Relaxed structures: LuPtCu4

In LuPtCu4, every Lu atom was replaced by Sc, Y or Er. Each began in the structure of LuPtCu4, and the atoms and the lattice relaxed within its symmetry.

ScPtCu4 (F-43m), held on the lattice of LuPtCu4, relaxed in LDA (VASP):
{"group": "F-43m", "cell": {"a": 6.817}, "sites": [["Cu", "16e", 0.1246, 0.1246, 0.3754], ["Pt", "4d", 0.25, 0.25, 0.75], ["Sc", "4a", 0, 0, 0]]}
